Computed properties of Ca6PBiCl6 (P4/mmm)

Ca6PBiCl6 was derived from Ca6PAsCl6 (P4/mmm; itself made from Ca3PCl3 by substitution) by replacing As by Bi.

Method
Structure relaxed by PBE in the program VASP. Also run on that structure: the hybrid HSE06@PBE (GPAW) and r2SCAN (VASP). Relaxed separately: the machine-learned potential PET-OMAD-S.

Computing times, on virtual CPUs of a shared server
Method | k-points | One run
PBE (VASP) | 5×5×2 | not given
r2SCAN (VASP) | 5×5×2 | not given
HSE06@PBE (GPAW) | 3×3×1 | 84 s on 4 CPUs
PET-OMAD-S | n/a | under 1 s on 1 CPU
One run is the wall time to compute the 14-atom cell from scratch, at fixed geometry with those k-points, plus any analysis of its bands, orbitals and charges, which differs between methods.

Spin-orbit coupling is left out of the properties listed below, though the crystal holds Bi. The formation energy's elemental references include orthorhombic P.

Structure
The crystal is tetragonal (P4/mmm). Its primitive cell in POSCAR format:
Ca6PBiCl6
1.0
5.8892 0 0
0 5.8892 0
0 0 11.7254
P Cl Ca Bi
1 6 6 1
Direct
0 0 0.5
0.5 0 0.2562
0.5 0.5 0
0 0.5 0.2562
0.5 0 0.7438
0.5 0.5 0.5
0 0.5 0.7438
0.5 0 0
0 0.5 0
0 0 0.2643
0.5 0 0.5
0 0.5 0.5
0 0 0.7357
0 0 0

Properties
Property | Method and value
Band gap (eV) | PBE gives 1.70, HSE06@PBE gives 2.73, r2SCAN gives 2.06
Formation energy (eV/atom) | PBE gives −1.910, PET-OMAD-S gives −1.932
Volume per atom (Å³) | PBE gives 29.05, PET-OMAD-S gives 27.64
Mean static permittivity | PBE gives 15.4
Bulk modulus (GPa) | PBE gives 34, PET-OMAD-S gives 38
Harmonic-mean electron mass (m_e) | PBE gives 0.474
Harmonic-mean hole mass (m_e) | PBE gives 0.38
Long-wavelength refractive index | PBE gives 2.13
Shear modulus (GPa) | PBE gives 23, PET-OMAD-S gives 24
Debye temperature from elasticity (K) | PBE gives 303, PET-OMAD-S gives 311

In PBE the gap is direct; the valence edge is mainly Bi p; the conduction edge is mainly Ca d.

Stability
At 0 K, PBE finds no imaginary vibration at the zone centre.